Relaxed structures: AuAg3

In AuAg3, one Au atom in 6 was replaced by Ni, Ga or Pd. All runs used one cell of 24 atoms, in which the atoms and the lattice relaxed.

Ni substituting for Au in AuAg3 (P63/mmc), 1 in 6, relaxed in PBEsol (VASP):
{"group": "R32", "cell": {"a": 9.855, "c": 14.08}, "sites": [["Ag", "9d", 0, 0.499, 0], ["Ag", "9e", 0, 0.1675, 0.5], ["Ag", "18f", 0.0007, 0.1647, 0.8361], ["Ag", "18f", 0.0053, 0.5029, 0.6666], ["Au", "6c", 0, 0, 0.3327], ["Au", "9e", 0, 0.6671, 0.5], ["Ni", "3a", 0, 0, 0]]}

Ga substituting for Au in AuAg3 (P63/mmc), 1 in 6, relaxed in PBEsol (VASP):
{"group": "R32", "cell": {"a": 9.89, "c": 14.164}, "sites": [["Ag", "9d", 0, 0.4996, 0], ["Ag", "9e", 0, 0.1666, 0.5], ["Ag", "18f", 0.0003, 0.1664, 0.1657], ["Ag", "18f", 0.0016, 0.5006, 0.6666], ["Au", "6c", 0, 0, 0.3331], ["Au", "9e", 0, 0.6671, 0.5], ["Ga", "3a", 0, 0, 0]]}

Pd substituting for Au in AuAg3 (P63/mmc), 1 in 6, relaxed in PBEsol (VASP):
{"group": "R32", "cell": {"a": 9.885, "c": 14.126}, "sites": [["Ag", "9d", 0, 0.4996, 0], ["Ag", "9e", 0, 0.1671, 0.5], ["Ag", "18f", 0.0004, 0.166, 0.8343], ["Ag", "18f", 0.0019, 0.501, 0.6668], ["Au", "6c", 0, 0, 0.3333], ["Au", "9e", 0, 0.6668, 0.5], ["Pd", "3a", 0, 0, 0]]}
